Relaxed structures: CoFe

The outermost plane of Fe on both faces of a (010) film of CoFe was replaced by Mn, Cu or Ru. The film has 10 atoms in its cell. They relaxed, at the in-plane lattice that an earlier step gave it.

A (010) film of CoFe, about 10 Å thick ({110} on the underlying cubic axes), spin-polarized, relaxed in PBEsol (GPAW):
10
Lattice="3.9385 0 0 0 2.7774 0 0 0 20.9608" pbc="T T F"
Fe 0 1.389 6.414
Co 1.969 0 6.574
Fe 0 0 8.458
Co 1.969 1.389 8.48
Co 1.969 0 10.48
Fe 0 1.389 10.48
Fe 0 0 12.503
Co 1.969 1.389 12.481
Co 1.969 0 14.387
Fe 0 1.389 14.547

A (010) film of CoFe, about 10 Å thick ({110} on the underlying cubic axes), with Mn for the outermost Fe, spin-polarized, relaxed in PBEsol (GPAW):
10
Lattice="3.9385 0 0 0 2.7774 0 0 0 21.0464" pbc="T T F"
Mn 0 1.389 6.369
Co 1.969 0 6.627
Fe 0 0 8.51
Co 1.969 1.389 8.525
Co 1.969 0 10.523
Fe 0 1.389 10.523
Fe 0 0 12.537
Co 1.969 1.389 12.521
Co 1.969 0 14.419
Mn 0 1.389 14.677

A (010) film of CoFe, about 10 Å thick ({110} on the underlying cubic axes), with Cu for the outermost Fe, spin-polarized, relaxed in PBEsol (GPAW):
10
Lattice="3.9385 0 0 0 2.7774 0 0 0 21.0464" pbc="T T F"
Cu 0 1.389 6.405
Co 1.969 0 6.687
Fe 0 0 8.491
Co 1.969 1.389 8.553
Co 1.969 0 10.523
Fe 0 1.389 10.523
Co 1.969 1.389 12.494
Fe 0 0 12.556
Co 1.969 0 14.36
Cu 0 1.389 14.641

A (010) film of CoFe, about 10 Å thick ({110} on the underlying cubic axes), with Ru for the outermost Fe, spin-polarized, relaxed in PBEsol (GPAW):
10
Lattice="3.9385 0 0 0 2.7774 0 0 0 21.0464" pbc="T T F"
Ru 0 1.389 6.398
Co 1.969 0 6.587
Fe 0 0 8.495
Co 1.969 1.389 8.526
Co 1.969 0 10.523
Fe 0 1.389 10.523
Co 1.969 1.389 12.521
Fe 0 0 12.551
Co 1.969 0 14.459
Ru 0 1.389 14.648
